Relaxed structures: Co4Pt2Ni

Films of Co4Pt2Ni with (100) faces were cut to different thicknesses. Each has the bulk's composition, and bare surfaces. Indices refer to the conventional cell of the ordered crystal (C2/m). The in-plane lattice was held at the bulk's, and all atoms relaxed.

The (100) surface of Co4Pt2Ni (C2/m), 4.2 Å film, spin-polarized, relaxed in PBEsol (VASP):
7
Lattice="2.6095 0 0 0 7.5419 0 0 0 16.6819" pbc="T T F"
Co 1.305 4.649 6.739
Pt 0 6.759 7.063
Co 1.305 1.431 7.798
Ni 0 3.465 8.341
Co 1.305 5.5 8.884
Pt 0 0.172 9.619
Co 1.305 2.282 9.943

The (100) surface of Co4Pt2Ni (C2/m), 8.5 Å film, spin-polarized, relaxed in PBEsol (VASP):
14
Lattice="2.6095 0 0 0 7.5419 0 0 0 20.9256" pbc="T T F"
Co 1.305 4.613 6.807
Pt 0 6.754 7.047
Co 1.305 1.485 7.727
Ni 0 3.423 8.401
Co 1.305 5.488 8.958
Pt 0 0.262 9.506
Co 1.305 2.336 10.219
Co 0 4.29 10.707
Pt 1.305 6.363 11.42
Co 0 1.138 11.968
Ni 1.305 3.203 12.525
Co 0 5.141 13.198
Pt 1.305 7.413 13.879
Co 0 2.012 14.119

The (100) surface of Co4Pt2Ni (C2/m), 12.7 Å film, spin-polarized, relaxed in PBEsol (VASP):
21
Lattice="2.6095 0 0 0 7.5419 0 0 0 25.1694" pbc="T T F"
Co 1.305 4.61 6.812
Pt 0 6.755 7.048
Co 1.305 1.496 7.715
Ni 0 3.43 8.418
Co 1.305 5.489 8.958
Pt 0 0.283 9.492
Co 1.305 2.355 10.227
Co 0 4.272 10.754
Pt 1.305 6.379 11.385
Co 0 1.171 11.934
Ni 1.305 3.16 12.585
Co 0 5.149 13.236
Pt 1.305 7.483 13.785
Co 0 2.048 14.416
Co 1.305 3.965 14.943
Pt 0 6.037 15.677
Co 1.305 0.831 16.212
Ni 0 2.89 16.751
Co 1.305 4.824 17.454
Pt 0 7.106 18.121
Co 1.305 1.71 18.357
